Monoclinic Cs2AuAlH6 from first principles

This crystal was modelled from Cs2AuGaH6 (Cm) by replacing Ga by Al.

How was it computed?
Our DFT code relaxed the cell in PBEsol, with our DFT code's soft PAW datasets, plane waves to 420 eV, Gaussian smearing of 0.02 eV. That geometry also served for rMS-RPBEl (VASP). A copy was also relaxed with the hybrid HSE06 (our DFT code) and the machine-learned potential PET-OMat-S.

Computing times, on virtual CPUs of a shared Intel Xeon server
Method | k-points | One run
PBEsol (our DFT code) | 5×5×6 | 71 s on 1 CPU
rMS-RPBEl (VASP) | 5×5×6 | not given
r2SCAN (our DFT code) | 5×5×6 | 69 s on 1 CPU
DD-RSH-CAM (VASP) | 3×3×3 | not given
HSE06 (our DFT code) | 3×3×3 | 88 s on 1 CPU
PET-OMat-S | n/a | under 1 s on 1 CPU
One run is the wall time to compute the 10-atom cell from scratch, at fixed geometry with those k-points, plus any analysis of its bands, orbitals and charges, which differs between methods. One run of DD-RSH-CAM (VASP) leaves out the run for its permittivity. Semilocal runs correct the energies, forces and stresses of HSE06 (our DFT code) for a coarse k-mesh, and a single run's time leaves them out.

rMS-RPBEl is a regularised meta-GGA “made simple”, meant for molecules on metals. rMS-RPBEl typically makes a semiconductor's gap 0.8 eV too narrow. The HSE06 k-mesh is coarse, which can put its gap about 0.05 eV off.

Where are the atoms?
data_Cs2AuAlH6
_symmetry_space_group_name_H-M 'Cm'
_symmetry_Int_Tables_number 8
_cell_length_a 8.805
_cell_length_b 8.966
_cell_length_c 6.193
_cell_angle_alpha 90
_cell_angle_beta 127.08
_cell_angle_gamma 90
loop_
_atom_site_label
_atom_site_fract_x
_atom_site_fract_y
_atom_site_fract_z
H1 0.7591 0 0.0554
H2 0.3464 0 0.1659
H3 0.3566 0 0.5993
H4 0.0476 0 0.7216
H5 0.1144 0.3443 0.5907
Al1 0.4935 0 0.501
Cs1 0.011 0.2392 0.0167
Au1 0.9024 0 0.3908

Al has 4 H at 1.64 to 1.66 Å.

What does the calculation predict?
Property | PBEsol | HSE06 | PET-OMat-S | rMS-RPBEl
Band gap (eV) | 3.51 | 4.84 | n/a | 4.22
Formation energy (eV/atom) | −0.214 | −0.247 | −0.247 | n/a
Volume per atom (Å³) | 19.50 | 22.14 | 22.36 | n/a
Mean static permittivity | 7.6 | n/a | n/a | n/a
Bulk modulus (GPa) | 10 | 7 | 7 | n/a
Harmonic-mean electron mass (m_e) | n/a | 1.217 | n/a | n/a

In PBEsol the gap is indirect.

What is known of its stability?
At 0 K, PBEsol finds no imaginary vibration at the zone centre, though PET-OMat-S finds a vibration that is very soft or unstable.